Computed properties of LuCu2GeP (I4mm)

This crystal was built from YRu2GeP (I4mm) by replacing Ru by Cu, then replacing Y by Lu.

We optimised the atoms and lattice with plane-wave PBEsol in our DFT code, keeping the symmetry. For comparison we relaxed it with the machine-learned potential PET-OMat-S and r2SCAN (VASP).

Computing times, on virtual CPUs of a shared AMD EPYC server
Method | k-points | One run
PBEsol (our DFT code) | 10×10×10 | 65 s on 1 CPU
r2SCAN (VASP) | 10×10×10 | not given
MS-B86bl (VASP) | 10×10×10 | not given
HSE06 (our DFT code) | 8×8×8 | 3.3 min on 4 CPUs
HSEsol (our DFT code) | 8×8×8 | 3.6 min on 4 CPUs
PET-OMat-S | n/a | under 1 s on 1 CPU
One run is the wall time to compute the 5-atom cell from scratch, at fixed geometry with those k-points, plus any analysis of its bands, orbitals and charges, which differs between methods.

A machine-learned potential finds that this structure, once disturbed, distorts and gains at least 7 meV per atom. The formation energy's elemental references include orthorhombic P. The density of states is a broadened average over interpolated bands, and can be 20% or more from the value at the Fermi level itself.

Method | Formation energy (eV/atom) | Volume per atom (Å³) | Density of states at E_F (states/eV per atom)
PBEsol | −0.526 | 15.13 | 0.44
PET-OMat-S | −0.493 | 15.70 | n/a
r2SCAN | −0.518 | 15.48 | 0.43

It has no band gap in PBEsol. It has none in HSE06 or HSEsol either.

At 0 K, PET-OMat-S finds it unstable, with imaginary vibration at the zone centre (down to 42i cm⁻¹).

The crystal is tetragonal (I4mm). Its primitive cell in POSCAR format:
LuCu2GeP
1.0
0 -3.8375 0
-3.8375 0 0
1.9188 -1.9188 -5.1366
P Ge Lu Cu
1 1 1 2
Direct
0.616 0.384 0.7681
0.3848 0.6152 0.2304
0.0041 0.9959 0.9918
0.7445 0.7555 0.5111
0.2445 0.2555 0.5111